Relaxed structures: FeGeSi

Biaxial strain was applied to FeGeSi in the (001) plane. Positive strain is tensile. Indices refer to the conventional cell of the ordered crystal (Fmmm). The atoms and the rest of the lattice relaxed, so that the only stress is the imposed one.

FeGeSi (Fmmm), -1.5% biaxial strain in the (001) plane, spin-polarized, relaxed in PBEsol (VASP):
{"group": "Fmmm", "cell": {"a": 4.715, "b": 7.874, "c": 8.146}, "sites": [["Fe", "8f", 0.25, 0.25, 0.25], ["Ge", "8h", 0, 0.1574, 0], ["Si", "8i", 0, 0, 0.3446]]}

FeGeSi (Fmmm), +1.5% biaxial strain in the (001) plane, spin-polarized, relaxed in PBEsol (VASP):
{"group": "Fmmm", "cell": {"a": 4.859, "b": 8.013, "c": 8.114}, "sites": [["Fe", "8f", 0.25, 0.25, 0.25], ["Ge", "8i", 0, 0, 0.1557], ["Si", "8h", 0, 0.1567, 0.5]]}

FeGeSi (Fmmm), +3% biaxial strain in the (001) plane, spin-polarized, relaxed in PBEsol (VASP):
{"group": "Fmmm", "cell": {"a": 4.931, "b": 7.945, "c": 8.234}, "sites": [["Fe", "8f", 0.25, 0.25, 0.25], ["Ge", "8i", 0, 0, 0.1547], ["Si", "8h", 0, 0.1571, 0.5]]}

FeGeSi (Fmmm), +3% biaxial strain in the (001) plane, other dimensions held, spin-polarized, relaxed in PBEsol (VASP):
{"group": "Fmmm", "cell": {"a": 4.931, "b": 8.078, "c": 8.234}, "sites": [["Fe", "8f", 0.25, 0.25, 0.25], ["Ge", "8i", 0, 0, 0.1554], ["Si", "8h", 0, 0.1565, 0.5]]}
